Relaxed structures: ScZrTi2P2

In ScZrTi2P2, every Sc atom was replaced by Y, Er, Lu or Hf. Each began in the structure of ScZrTi2P2, and the atoms and the lattice relaxed within its symmetry.

ScZrTi2P2 (I4mm), relaxed in PBEsol (our DFT code):
{"group": "I4mm", "cell": {"a": 3.667, "c": 14.278}, "sites": [["P", "2a", 0, 0, 0.1912], ["P", "2a", 0, 0, 0.4507], ["Sc", "2a", 0, 0, 0.0001], ["Ti", "4b", 0, 0.5, 0.3209], ["Zr", "2a", 0, 0, 0.6423]]}

YZrTi2P2 (I4mm), relaxed in r2SCAN (our DFT code):
{"group": "I4mm", "cell": {"a": 3.784, "c": 14.816}, "sites": [["P", "2a", 0, 0, 0.1958], ["P", "2a", 0, 0, 0.4438], ["Ti", "4b", 0, 0.5, 0.3182], ["Y", "2a", 0, 0, 0.0019], ["Zr", "2a", 0, 0, 0.6483]]}

YZrTi2P2 (I4mm), relaxed in HSE06 (our DFT code):
{"group": "I4mm", "cell": {"a": 3.766, "c": 14.791}, "sites": [["P", "2a", 0, 0, 0.1965], ["P", "2a", 0, 0, 0.4432], ["Ti", "4b", 0, 0.5, 0.3182], ["Y", "2a", 0, 0, 0.0023], ["Zr", "2a", 0, 0, 0.6479]]}

YZrTi2P2 (I4mm), relaxed in HSE12s (our DFT code):
{"group": "I4mm", "cell": {"a": 3.767, "c": 14.778}, "sites": [["P", "2a", 0, 0, 0.1969], ["P", "2a", 0, 0, 0.4428], ["Ti", "4b", 0, 0.5, 0.3181], ["Y", "2a", 0, 0, 0.0022], ["Zr", "2a", 0, 0, 0.6481]]}

ErZrTi2P2 (I4mm), spin-polarized, relaxed in HSE06 (our DFT code) (doubtful):
{"group": "I4mm", "cell": {"a": 3.783, "c": 14.714}, "sites": [["Er", "2a", 0, 0, 0.0008], ["P", "2a", 0, 0, 0.1939], ["P", "2a", 0, 0, 0.445], ["Ti", "4b", 0, 0.5, 0.3189], ["Zr", "2a", 0, 0, 0.6488]]}

ErZrTi2P2 (I4mm), spin-polarized, relaxed in HSE12s (our DFT code) (doubtful):
{"group": "I4mm", "cell": {"a": 3.782, "c": 14.715}, "sites": [["Er", "2a", 0, 0, 0.0008], ["P", "2a", 0, 0, 0.194], ["P", "2a", 0, 0, 0.4451], ["Ti", "4b", 0, 0.5, 0.3189], ["Zr", "2a", 0, 0, 0.6485]]}

LuZrTi2P2 (I4mm), relaxed in HSE06 (our DFT code):
{"group": "I4mm", "cell": {"a": 3.737, "c": 14.625}, "sites": [["Lu", "2a", 0, 0, 0.0016], ["P", "2a", 0, 0, 0.195], ["P", "2a", 0, 0, 0.4463], ["Ti", "4b", 0, 0.5, 0.3191], ["Zr", "2a", 0, 0, 0.6451]]}

LuZrTi2P2 (I4mm), relaxed in HSE12s (our DFT code):
{"group": "I4mm", "cell": {"a": 3.739, "c": 14.62}, "sites": [["Lu", "2a", 0, 0, 0.0016], ["P", "2a", 0, 0, 0.1955], ["P", "2a", 0, 0, 0.4458], ["Ti", "4b", 0, 0.5, 0.319], ["Zr", "2a", 0, 0, 0.6454]]}

HfZrTi2P2 (I4mm), relaxed in r2SCAN (our DFT code):
{"group": "I4mm", "cell": {"a": 3.678, "c": 14.411}, "sites": [["Hf", "2a", 0, 0, 0.9998], ["P", "2a", 0, 0, 0.192], ["P", "2a", 0, 0, 0.4503], ["Ti", "4b", 0, 0.5, 0.3214], ["Zr", "2a", 0, 0, 0.6415]]}

HfZrTi2P2 (I4mm), relaxed in HSE06 (our DFT code):
{"group": "I4mm", "cell": {"a": 3.667, "c": 14.381}, "sites": [["Hf", "2a", 0, 0, 0.0001], ["P", "2a", 0, 0, 0.1927], ["P", "2a", 0, 0, 0.4496], ["Ti", "4b", 0, 0.5, 0.3212], ["Zr", "2a", 0, 0, 0.6415]]}

HfZrTi2P2 (I4mm), relaxed in HSE12s (our DFT code):
{"group": "I4mm", "cell": {"a": 3.667, "c": 14.368}, "sites": [["Hf", "2a", 0, 0, 0.0001], ["P", "2a", 0, 0, 0.1929], ["P", "2a", 0, 0, 0.4493], ["Ti", "4b", 0, 0.5, 0.3212], ["Zr", "2a", 0, 0, 0.6415]]}

HfZrTi2P2 (I4mm), relaxed in optB88-vdW (CP2K):
{"group": "I4mm", "cell": {"a": 3.684, "c": 14.464}, "sites": [["Hf", "2a", 0, 0, 0.0001], ["P", "2a", 0, 0, 0.1911], ["P", "2a", 0, 0, 0.4511], ["Ti", "4b", 0, 0.5, 0.3212], ["Zr", "2a", 0, 0, 0.6415]]}

YZrTi2P2 (I4mm), held on the lattice of ScZrTi2P2, relaxed in PBEsol (our DFT code):
{"group": "I4mm", "cell": {"a": 3.667, "c": 14.278}, "sites": [["P", "2a", 0, 0, 0.1941], ["P", "2a", 0, 0, 0.4464], ["Ti", "4b", 0, 0.5, 0.3191], ["Y", "2a", 0, 0, 0.0017], ["Zr", "2a", 0, 0, 0.6459]]}

YZrTi2P2 (I4mm), held on the lattice of ScZrTi2P2, relaxed in r2SCAN (our DFT code):
{"group": "I4mm", "cell": {"a": 3.708, "c": 14.416}, "sites": [["P", "2a", 0, 0, 0.1947], ["P", "2a", 0, 0, 0.4457], ["Ti", "4b", 0, 0.5, 0.3187], ["Y", "2a", 0, 0, 0.0018], ["Zr", "2a", 0, 0, 0.6466]]}

YZrTi2P2 (I4mm), held on the lattice of ScZrTi2P2, relaxed in HSE06 (our DFT code):
{"group": "I4mm", "cell": {"a": 3.692, "c": 14.395}, "sites": [["P", "2a", 0, 0, 0.1954], ["P", "2a", 0, 0, 0.4451], ["Ti", "4b", 0, 0.5, 0.3187], ["Y", "2a", 0, 0, 0.0022], ["Zr", "2a", 0, 0, 0.6461]]}

YZrTi2P2 (I4mm), held on the lattice of ScZrTi2P2, relaxed in HSE12s (our DFT code):
{"group": "I4mm", "cell": {"a": 3.693, "c": 14.379}, "sites": [["P", "2a", 0, 0, 0.1957], ["P", "2a", 0, 0, 0.4448], ["Ti", "4b", 0, 0.5, 0.3186], ["Y", "2a", 0, 0, 0.0022], ["Zr", "2a", 0, 0, 0.6463]]}
